Mn3Pd4O6F6 (I-43m)

The starting structure is that of Zn3Sb4O6F6 (I-43m), with Zn replaced by Mn, and Sb replaced by Pd.

VASP relaxed the atoms and the lattice in PBE+U, with PBE PAW potentials (O, F, Mn_pv, Pd), a 520 eV cutoff, Gaussian smearing of 0.05 eV, U = 3.9 eV on Mn d and 4×4×4 k-points along the computed cell's own vectors. r2SCAN was run once at that geometry, with no U, from the same starting spins. The spins are collinear and spin–orbit coupling is left out, so no moment has an orbital part. An atom's moment is the part within a sphere round it, so the atoms' moments needn't add up to the cell's. In a test, such moments on V to Ni lay typically 0.2 to 0.4 μB from measured ordered moments. In a test, a search of spin orders like the one below ended with antiparallel spins for three in four known antiferromagnets, and with parallel ones for seven in eight ferromagnets.

Computing times, on virtual CPUs of a shared Intel Xeon server
Method | k-points | Work | Runs | Total CPU time
PBE+U (VASP) | 4×4×4 | 1 cell of 19 atoms, relaxed | 6 | 3.5 h
r2SCAN (VASP) | 4×4×4 | 1 cell of 19 atoms, fixed geometry | 1 | 56 min
A total includes any relaxation, mostly from another method's geometry, and further runs for band edges, spin states, other properties or references, whose cells and meshes can differ.

A machine-learned potential finds that the relaxed structure, once disturbed, distorts and gains about 114 meV per atom or more. In a metal, r2SCAN tends to overstate moments. The PBE+U formation energy is against the pure elements, each relaxed by the same method but with no U on Mn. It includes the fitted corrections of Wang et al. (2021) that the Materials Project uses: −0.687 eV for each O, −0.462 eV for each F and −1.668 eV for each Mn. In a test on known compounds, such values lay typically 0.05 eV per atom from measured enthalpies, and over 0.18 in one case of ten. It doesn't show whether the crystal is stable against other compounds.

The crystal is cubic, I-43m (No. 217), with a = 8.365 Å. These and the sites are of the conventional cell, and the computed one has 19 atoms.

Element | Site | Position | Spin moment in PBE+U (μB) | Spin moment in r2SCAN (μB)
O | 12e | 0, 0, 0.2732 | −0.29 | −0.36
F | 12d | 0, 1/4, 1/2 | 0.02 | 0.01
Mn | 6b | 0, 0, 1/2 | 4.03 | 3.69
Pd | 8c | 0.3623, 0.3623, 0.3623 | −0.64 | −1.11

Net spin moment of the 19-atom cell: PBE+U gives 7.86 μB, r2SCAN gives 4.53 μB
Formation energy: PBE+U gives −1.462 eV/atom
Volume: PBE+U gives 15.41 Å³ per atom

In PBE+U the state given has antiparallel spins that don't cancel, and no gap or one of under 0.1 eV. Its spins started with sizes of 5 μB on Mn. The crystal was first relaxed from a start with parallel spins, and one other pattern of signs was then tried at that geometry. The first state is the one given. The other had antiparallel spins that don't cancel, with a net moment of 0.10 μB for this cell, and lay 27 meV per atom of Mn above it. An order that wasn't tried may lie lower. The relaxation kept the symmetry of the atoms and their starting spins. Any distortions of under 0.02 Å were then averaged out. r2SCAN reached another spin state than PBE+U did.